Relaxed structures: FePt2Ni

In FePt2Ni, every Pt atom was replaced by Co or Ir. Each began in the structure of FePt2Ni, and the atoms and the lattice relaxed within its symmetry.

FePt2Ni (P4/mmm), spin-polarized, relaxed in PBE (VASP):
{"group": "P4/mmm", "cell": {"a": 3.865, "c": 3.683}, "sites": [["Fe", "1a", 0, 0, 0], ["Ni", "1c", 0.5, 0.5, 0], ["Pt", "2e", 0, 0.5, 0.5]]}

FeIr2Ni (P4/mmm), spin-polarized, not the ground state, relaxed in PBE (VASP):
{"group": "P4/mmm", "cell": {"a": 3.806, "c": 3.587}, "sites": [["Fe", "1a", 0, 0, 0], ["Ir", "2e", 0, 0.5, 0.5], ["Ni", "1c", 0.5, 0.5, 0]]}

FeCo2Ni (P4/mmm), held on the lattice of FePt2Ni, spin-polarized, relaxed in PBE (VASP):
{"group": "P4/mmm", "cell": {"a": 3.865, "c": 3.683}, "sites": [["Co", "2e", 0, 0.5, 0.5], ["Fe", "1a", 0, 0, 0], ["Ni", "1c", 0.5, 0.5, 0]]}
